Relaxed structures: Co3Ni8

Films of Co3Ni8 with (100) faces were cut to different thicknesses. Each has the bulk's composition, and bare surfaces. Indices refer to the conventional cell of the ordered crystal (C2/m). On the cubic axes of the simpler crystal in which Co and Ni aren't told apart, (100) is of the type {510}. The in-plane lattice was held at the bulk's, and all atoms relaxed.

The (100) surface of Co3Ni8 (C2/m), 3.8 Å film, spin-polarized, relaxed in PBEsol:
11
Lattice="3.4515 0 0 0 8.801 0 0 0 16.4203" pbc="T T F"
Ni 0 7.434 6.65
Ni 1.726 5.775 6.988
Ni 0 4.104 7.266
Ni 1.726 2.424 7.533
Co 0 0.708 7.838
Co 1.726 7.804 8.21
Co 0 6.099 8.582
Ni 1.726 4.383 8.888
Ni 0 2.703 9.154
Ni 1.726 1.032 9.432
Ni 0 8.174 9.77

The (100) surface of Co3Ni8 (C2/m), 3.8 Å film, spin-polarized, relaxed in r2SCAN:
11
Lattice="3.4671 0 0 0 8.798 0 0 0 16.4203" pbc="T T F"
Ni 0 7.354 6.633
Ni 1.734 5.757 7.05
Ni 0 4.127 7.292
Ni 1.734 2.467 7.486
Co 0 0.715 7.726
Co 1.734 7.801 8.21
Co 0 6.089 8.694
Ni 1.734 4.338 8.935
Ni 0 2.678 9.128
Ni 1.734 1.048 9.37
Ni 0 8.248 9.787

The (100) surface of Co3Ni8 (C2/m), 7.5 Å film, spin-polarized, relaxed in PBEsol:
22
Lattice="3.4515 0 0 0 8.801 0 0 0 20.1835" pbc="T T F"
Ni 0 7.469 6.627
Ni 1.726 5.778 6.929
Ni 0 4.077 7.255
Ni 1.726 2.373 7.585
Co 0 0.7 7.871
Co 1.726 7.833 8.171
Co 0 6.101 8.531
Ni 1.726 4.407 8.894
Ni 0 2.718 9.235
Ni 1.726 1.011 9.558
Ni 0 8.138 9.914
Ni 1.726 6.473 10.269
Ni 0 4.799 10.625
Ni 1.726 3.092 10.948
Ni 0 1.403 11.289
Co 1.726 8.51 11.653
Co 0 6.777 12.012
Co 1.726 5.11 12.313
Ni 0 3.437 12.599
Ni 1.726 1.733 12.929
Ni 0 0.032 13.255
Ni 1.726 7.142 13.557

The (100) surface of Co3Ni8 (C2/m), 7.5 Å film, spin-polarized, relaxed in r2SCAN:
22
Lattice="3.4671 0 0 0 8.798 0 0 0 20.1835" pbc="T T F"
Ni 0 7.446 6.575
Ni 1.734 5.757 6.889
Ni 0 4.058 7.244
Ni 1.734 2.357 7.577
Co 0 0.687 7.813
Co 1.734 7.818 8.148
Co 0 6.099 8.511
Ni 1.734 4.4 8.881
Ni 0 2.71 9.227
Ni 1.734 1.014 9.568
Ni 0 8.145 9.915
Ni 1.734 6.461 10.269
Ni 0 4.794 10.616
Ni 1.734 3.098 10.957
Ni 0 1.408 11.302
Co 1.734 8.507 11.672
Co 0 6.788 12.036
Co 1.734 5.121 12.37
Ni 0 3.451 12.607
Ni 1.734 1.75 12.94
Ni 0 0.051 13.295
Ni 1.734 7.16 13.609

The (100) surface of Co3Ni8 (C2/m), 11.3 Å film, spin-polarized, relaxed in PBEsol:
33
Lattice="3.4515 0 0 0 8.801 0 0 0 23.9467" pbc="T T F"
Ni 0 7.467 6.615
Ni 1.726 5.774 6.927
Ni 0 4.074 7.26
Ni 1.726 2.375 7.589
Co 0 0.702 7.868
Co 1.726 7.841 8.152
Co 0 6.105 8.524
Ni 1.726 4.405 8.897
Ni 0 2.712 9.247
Ni 1.726 1.01 9.563
Ni 0 8.141 9.907
Ni 1.726 6.476 10.258
Ni 0 4.796 10.613
Ni 1.726 3.089 10.952
Ni 0 1.382 11.299
Co 1.726 8.494 11.639
Co 0 6.807 11.973
Co 1.726 5.12 12.308
Ni 0 3.431 12.648
Ni 1.726 1.724 12.994
Ni 0 0.016 13.334
Ni 1.726 7.137 13.688
Ni 0 5.473 14.04
Ni 1.726 3.802 14.383
Ni 0 2.101 14.699
Ni 1.726 0.408 15.05
Co 0 7.509 15.423
Co 1.726 5.773 15.795
Co 0 4.111 16.079
Ni 1.726 2.438 16.358
Ni 0 0.739 16.687
Ni 1.726 7.84 17.02
Ni 0 6.147 17.332

The (100) surface of Co3Ni8 (C2/m), 11.3 Å film, spin-polarized, relaxed in r2SCAN:
33
Lattice="3.4671 0 0 0 8.798 0 0 0 23.9467" pbc="T T F"
Ni 0 7.444 6.552
Ni 1.734 5.741 6.867
Ni 0 4.033 7.234
Ni 1.734 2.346 7.568
Co 0 0.693 7.792
Co 1.734 7.822 8.1
Co 0 6.086 8.478
Ni 1.734 4.385 8.865
Ni 0 2.694 9.234
Ni 1.734 1.002 9.558
Ni 0 8.139 9.871
Ni 1.734 6.461 10.224
Ni 0 4.781 10.589
Ni 1.734 3.081 10.946
Ni 0 1.372 11.303
Co 1.734 8.475 11.63
Co 0 6.805 11.973
Co 1.734 5.134 12.316
Ni 0 3.439 12.644
Ni 1.734 1.73 13.001
Ni 0 0.031 13.357
Ni 1.734 7.149 13.722
Ni 0 5.47 14.075
Ni 1.734 3.809 14.388
Ni 0 2.118 14.712
Ni 1.734 0.427 15.082
Co 0 7.523 15.469
Co 1.734 5.788 15.846
Co 0 4.119 16.155
Ni 1.734 2.465 16.379
Ni 0 0.778 16.713
Ni 1.734 7.868 17.08
Ni 0 6.165 17.395
